Y3RuTl3Ge2 (P-62m)

This crystal was modelled from Y3RuGa3Ge2 (P-62m) by replacing Ga by Tl.

We optimised the atoms and lattice with plane-wave r2SCAN in our DFT code, keeping the symmetry. We then ran v2-sregTM (VASP) on the result. For comparison we relaxed it with PBEsol (our DFT code) and the machine-learned potential PET-MAD-S 1.6.

Computing times, on virtual CPUs of a shared AMD EPYC server
Method | k-points | One run
r2SCAN (our DFT code) | 5×5×8 | 73 s on 1 CPU
PBEsol (our DFT code) | 5×5×8 | 45 s on 1 CPU
v2-sregTM (VASP) | 5×5×8 | not given
r2SCAN+SOC (our DFT code) | 5×5×8 | 1.7 min on 2 CPUs
HSE06 (our DFT code) | 5×5×8 | 2.2 min on 6 CPUs
PET-MAD-S 1.6 | n/a | 1.1 s on 1 CPU
One run is the wall time to compute the 9-atom cell from scratch, at fixed geometry with those k-points, plus any analysis of its bands, orbitals and charges, which differs between methods.

v2-sregTM is a simplified and regularised form of Tao and Mo's meta-GGA. The density of states is a broadened average over interpolated bands, and can be 20% or more from the value at the Fermi level itself.

The crystal is hexagonal (P-62m). Its primitive cell in extended XYZ format, in Å:
9
Lattice="7.4507 0 0 -3.7254 6.4525 0 0 0 4.2726" pbc="T T T"
Tl -0.918 1.59 2.136
Tl 1.836 0 2.136
Tl 2.807 4.862 2.136
Ge 3.725 2.151 2.136
Ge 0 4.302 2.136
Y -2.232 3.866 0
Y 4.465 0 0
Y 1.493 2.586 0
Ru 0 0 0

Property | Method and value
Formation energy (eV/atom) | r2SCAN gives −0.497, PBEsol gives −0.467, PET-MAD-S 1.6 gives −0.509
Volume per atom (Å³) | r2SCAN gives 22.82, PBEsol gives 22.12, PET-MAD-S 1.6 gives 22.95
Bulk modulus (GPa) | PBEsol gives 86, PET-MAD-S 1.6 gives 76
Density of states at E_F (states/eV per atom) | r2SCAN gives 0.27, PBEsol gives 0.38, v2-sregTM gives 0.34
Shear modulus (GPa) | PBEsol gives 45, PET-MAD-S 1.6 gives 39
Debye temperature from elasticity (K) | PBEsol gives 259, PET-MAD-S 1.6 gives 241

It has no band gap in r2SCAN, and the states at the Fermi level are mainly Y d and Tl p. It has none in HSE06 either.

At 0 K, PBEsol finds no imaginary vibration at the zone centre.